Relaxed structures: La2Cu2AlGa5

A uniaxial stress strained La2Cu2AlGa5 along [001]. Positive strain is tensile. Indices refer to the conventional cell of the ordered crystal (Amm2). On the tetragonal axes of the simpler crystal in which Al and Ga aren't told apart, [001] is of the type <001>. The atoms and the rest of the lattice relaxed, so that the only stress is the imposed one.

La2Cu2AlGa5 (Amm2), relaxed in r2SCAN+D3(BJ)-ATM:
{"group": "Amm2", "cell": {"a": 6.042, "b": 6.037, "c": 10.365}, "sites": [["Al", "2a", 0, 0, 0.6092], ["Cu", "2a", 0, 0, 0.3766], ["Cu", "2b", 0.5, 0, 0.8717], ["Ga", "2b", 0.5, 0, 0.1032], ["Ga", "8f", 0.2515, 0.2462, 0.2579], ["La", "2a", 0, 0, 0.0063], ["La", "2b", 0.5, 0, 0.5071]]}

La2Cu2AlGa5 (Amm2), relaxed in HSE06:
{"group": "Amm2", "cell": {"a": 6.073, "b": 6.069, "c": 10.497}, "sites": [["Al", "2a", 0, 0, 0.6077], ["Cu", "2a", 0, 0, 0.3768], ["Cu", "2b", 0.5, 0, 0.8722], ["Ga", "2b", 0.5, 0, 0.1026], ["Ga", "8f", 0.2511, 0.2468, 0.2577], ["La", "2a", 0, 0, 0.0078], ["La", "2b", 0.5, 0, 0.5077]]}

La2Cu2AlGa5 (Amm2), -2.4% uniaxial strain along [001], relaxed in r2SCAN:
{"group": "Amm2", "cell": {"a": 6.136, "b": 6.124, "c": 10.141}, "sites": [["Al", "2a", 0, 0, 0.6104], ["Cu", "2a", 0, 0, 0.3742], ["Cu", "2b", 0.5, 0, 0.8691], ["Ga", "2b", 0.5, 0, 0.1043], ["Ga", "8f", 0.2516, 0.246, 0.2586], ["La", "2a", 0, 0, 0.0061], ["La", "2b", 0.5, 0, 0.5075]]}

La2Cu2AlGa5 (Amm2), -2.4% uniaxial strain along [001], relaxed in PBEsol:
{"group": "Amm2", "cell": {"a": 6.09, "b": 6.08, "c": 10.043}, "sites": [["Al", "2a", 0, 0, 0.6093], ["Cu", "2a", 0, 0, 0.3735], ["Cu", "2b", 0.5, 0, 0.8688], ["Ga", "2b", 0.5, 0, 0.1034], ["Ga", "8f", 0.2517, 0.2459, 0.259], ["La", "2a", 0, 0, 0.0068], ["La", "2b", 0.5, 0, 0.5083]]}

La2Cu2AlGa5 (Amm2), -2.4% uniaxial strain along [001], relaxed in r2SCAN+D3(BJ)-ATM:
{"group": "Amm2", "cell": {"a": 6.098, "b": 6.091, "c": 10.117}, "sites": [["Al", "2a", 0, 0, 0.61], ["Cu", "2a", 0, 0, 0.3743], ["Cu", "2b", 0.5, 0, 0.8694], ["Ga", "2b", 0.5, 0, 0.1041], ["Ga", "8f", 0.2515, 0.246, 0.2584], ["La", "2a", 0, 0, 0.0065], ["La", "2b", 0.5, 0, 0.5077]]}

La2Cu2AlGa5 (Amm2), -2.4% uniaxial strain along [001], relaxed in HSE06:
{"group": "Amm2", "cell": {"a": 6.133, "b": 6.117, "c": 10.247}, "sites": [["Al", "2a", 0, 0, 0.6088], ["Cu", "2a", 0, 0, 0.3748], ["Cu", "2b", 0.5, 0, 0.8702], ["Ga", "2b", 0.5, 0, 0.1037], ["Ga", "8f", 0.2512, 0.2466, 0.2584], ["La", "2a", 0, 0, 0.0071], ["La", "2b", 0.5, 0, 0.5076]]}

La2Cu2AlGa5 (Amm2), -1.2% uniaxial strain along [001], relaxed in r2SCAN:
{"group": "Amm2", "cell": {"a": 6.103, "b": 6.094, "c": 10.266}, "sites": [["Al", "2a", 0, 0, 0.6098], ["Cu", "2a", 0, 0, 0.3753], ["Cu", "2b", 0.5, 0, 0.8703], ["Ga", "2b", 0.5, 0, 0.1036], ["Ga", "8f", 0.2516, 0.246, 0.2583], ["La", "2a", 0, 0, 0.0063], ["La", "2b", 0.5, 0, 0.5074]]}

La2Cu2AlGa5 (Amm2), -1.2% uniaxial strain along [001], relaxed in PBEsol:
{"group": "Amm2", "cell": {"a": 6.058, "b": 6.048, "c": 10.167}, "sites": [["Al", "2a", 0, 0, 0.6086], ["Cu", "2a", 0, 0, 0.3747], ["Cu", "2b", 0.5, 0, 0.8699], ["Ga", "2b", 0.5, 0, 0.1026], ["Ga", "8f", 0.2518, 0.2459, 0.2587], ["La", "2a", 0, 0, 0.0071], ["La", "2b", 0.5, 0, 0.5083]]}

La2Cu2AlGa5 (Amm2), -1.2% uniaxial strain along [001], relaxed in r2SCAN+D3(BJ)-ATM:
{"group": "Amm2", "cell": {"a": 6.069, "b": 6.062, "c": 10.241}, "sites": [["Al", "2a", 0, 0, 0.6095], ["Cu", "2a", 0, 0, 0.3755], ["Cu", "2b", 0.5, 0, 0.8705], ["Ga", "2b", 0.5, 0, 0.1036], ["Ga", "8f", 0.2515, 0.2461, 0.2582], ["La", "2a", 0, 0, 0.0065], ["La", "2b", 0.5, 0, 0.5075]]}

La2Cu2AlGa5 (Amm2), -1.2% uniaxial strain along [001], relaxed in HSE06:
{"group": "Amm2", "cell": {"a": 6.102, "b": 6.092, "c": 10.373}, "sites": [["Al", "2a", 0, 0, 0.6082], ["Cu", "2a", 0, 0, 0.3759], ["Cu", "2b", 0.5, 0, 0.8712], ["Ga", "2b", 0.5, 0, 0.1031], ["Ga", "8f", 0.2512, 0.2467, 0.258], ["La", "2a", 0, 0, 0.0075], ["La", "2b", 0.5, 0, 0.5077]]}

La2Cu2AlGa5 (Amm2), +1.2% uniaxial strain along [001], relaxed in r2SCAN:
{"group": "Amm2", "cell": {"a": 6.048, "b": 6.047, "c": 10.515}, "sites": [["Al", "2a", 0, 0, 0.609], ["Cu", "2a", 0, 0, 0.3773], ["Cu", "2b", 0.5, 0, 0.8723], ["Ga", "2b", 0.5, 0, 0.103], ["Ga", "8f", 0.2515, 0.2463, 0.2578], ["La", "2a", 0, 0, 0.0062], ["La", "2b", 0.5, 0, 0.5068]]}

La2Cu2AlGa5 (Amm2), +1.2% uniaxial strain along [001], relaxed in PBEsol:
{"group": "Amm2", "cell": {"a": 6.002, "b": 5.999, "c": 10.414}, "sites": [["Al", "2a", 0, 0, 0.6076], ["Cu", "2a", 0, 0, 0.3768], ["Cu", "2b", 0.5, 0, 0.8723], ["Ga", "2b", 0.5, 0, 0.1019], ["Ga", "8f", 0.2516, 0.2463, 0.2581], ["La", "2a", 0, 0, 0.0071], ["La", "2b", 0.5, 0, 0.5076]]}

La2Cu2AlGa5 (Amm2), +1.2% uniaxial strain along [001], relaxed in r2SCAN+D3(BJ)-ATM:
{"group": "Amm2", "cell": {"a": 6.017, "b": 6.014, "c": 10.49}, "sites": [["Al", "2a", 0, 0, 0.6089], ["Cu", "2a", 0, 0, 0.3776], ["Cu", "2b", 0.5, 0, 0.8728], ["Ga", "2b", 0.5, 0, 0.1031], ["Ga", "8f", 0.2514, 0.2464, 0.2577], ["La", "2a", 0, 0, 0.0061], ["La", "2b", 0.5, 0, 0.5066]]}

La2Cu2AlGa5 (Amm2), +1.2% uniaxial strain along [001], relaxed in HSE06:
{"group": "Amm2", "cell": {"a": 6.043, "b": 6.044, "c": 10.625}, "sites": [["Al", "2a", 0, 0, 0.3925], ["Cu", "2a", 0, 0, 0.6219], ["Cu", "2b", 0.5, 0, 0.1265], ["Ga", "2b", 0.5, 0, 0.8976], ["Ga", "8f", 0.251, 0.2469, 0.7426], ["La", "2a", 0, 0, 0.9924], ["La", "2b", 0.5, 0, 0.4927]]}

La2Cu2AlGa5 (Amm2), +2.4% uniaxial strain along [001], relaxed in r2SCAN:
{"group": "Amm2", "cell": {"a": 6.02, "b": 6.021, "c": 10.64}, "sites": [["Al", "2a", 0, 0, 0.3912], ["Cu", "2a", 0, 0, 0.6215], ["Cu", "2b", 0.5, 0, 0.1265], ["Ga", "2b", 0.5, 0, 0.8971], ["Ga", "8f", 0.2514, 0.2464, 0.7424], ["La", "2a", 0, 0, 0.9942], ["La", "2b", 0.5, 0, 0.4939]]}

La2Cu2AlGa5 (Amm2), +2.4% uniaxial strain along [001], relaxed in PBEsol:
{"group": "Amm2", "cell": {"a": 5.974, "b": 5.973, "c": 10.537}, "sites": [["Al", "2a", 0, 0, 0.6073], ["Cu", "2a", 0, 0, 0.3781], ["Cu", "2b", 0.5, 0, 0.8736], ["Ga", "2b", 0.5, 0, 0.1018], ["Ga", "8f", 0.2515, 0.2464, 0.2579], ["La", "2a", 0, 0, 0.0066], ["La", "2b", 0.5, 0, 0.5069]]}

La2Cu2AlGa5 (Amm2), +2.4% uniaxial strain along [001], relaxed in r2SCAN+D3(BJ)-ATM:
{"group": "Amm2", "cell": {"a": 5.992, "b": 5.99, "c": 10.614}, "sites": [["Al", "2a", 0, 0, 0.6088], ["Cu", "2a", 0, 0, 0.3788], ["Cu", "2b", 0.5, 0, 0.874], ["Ga", "2b", 0.5, 0, 0.1031], ["Ga", "8f", 0.2513, 0.2465, 0.2574], ["La", "2a", 0, 0, 0.0056], ["La", "2b", 0.5, 0, 0.5059]]}

La2Cu2AlGa5 (Amm2), +2.4% uniaxial strain along [001], relaxed in HSE06:
{"group": "Amm2", "cell": {"a": 6.012, "b": 6.015, "c": 10.751}, "sites": [["Al", "2a", 0, 0, 0.3925], ["Cu", "2a", 0, 0, 0.6204], ["Cu", "2b", 0.5, 0, 0.125], ["Ga", "2b", 0.5, 0, 0.8976], ["Ga", "8f", 0.251, 0.2469, 0.743], ["La", "2a", 0, 0, 0.9932], ["La", "2b", 0.5, 0, 0.4935]]}

La2Cu2AlGa5 (Amm2), +2.4% uniaxial strain along [001], other dimensions held, relaxed in r2SCAN:
{"group": "Amm2", "cell": {"a": 6.074, "b": 6.07, "c": 10.64}, "sites": [["Al", "2a", 0, 0, 0.609], ["Cu", "2a", 0, 0, 0.3777], ["Cu", "2b", 0.5, 0, 0.8726], ["Ga", "2b", 0.5, 0, 0.1028], ["Ga", "8f", 0.2515, 0.2463, 0.2578], ["La", "2a", 0, 0, 0.0061], ["La", "2b", 0.5, 0, 0.5064]]}

La2Cu2AlGa5 (Amm2), +2.4% uniaxial strain along [001], other dimensions held, relaxed in PBEsol:
{"group": "Amm2", "cell": {"a": 6.029, "b": 6.023, "c": 10.537}, "sites": [["Al", "2a", 0, 0, 0.6074], ["Cu", "2a", 0, 0, 0.3771], ["Cu", "2b", 0.5, 0, 0.8726], ["Ga", "2b", 0.5, 0, 0.1016], ["Ga", "8f", 0.2516, 0.2463, 0.2582], ["La", "2a", 0, 0, 0.0071], ["La", "2b", 0.5, 0, 0.5073]]}

La2Cu2AlGa5 (Amm2), +2.4% uniaxial strain along [001], other dimensions held, relaxed in r2SCAN+D3(BJ)-ATM:
{"group": "Amm2", "cell": {"a": 6.042, "b": 6.037, "c": 10.614}, "sites": [["Al", "2a", 0, 0, 0.6089], ["Cu", "2a", 0, 0, 0.378], ["Cu", "2b", 0.5, 0, 0.8731], ["Ga", "2b", 0.5, 0, 0.1029], ["Ga", "8f", 0.2514, 0.2464, 0.2577], ["La", "2a", 0, 0, 0.0059], ["La", "2b", 0.5, 0, 0.5062]]}

La2Cu2AlGa5 (Amm2), +2.4% uniaxial strain along [001], other dimensions held, relaxed in HSE06:
{"group": "Amm2", "cell": {"a": 6.073, "b": 6.068, "c": 10.751}, "sites": [["Al", "2a", 0, 0, 0.6076], ["Cu", "2a", 0, 0, 0.3786], ["Cu", "2b", 0.5, 0, 0.8739], ["Ga", "2b", 0.5, 0, 0.1023], ["Ga", "8f", 0.251, 0.2469, 0.2573], ["La", "2a", 0, 0, 0.0072], ["La", "2b", 0.5, 0, 0.5068]]}
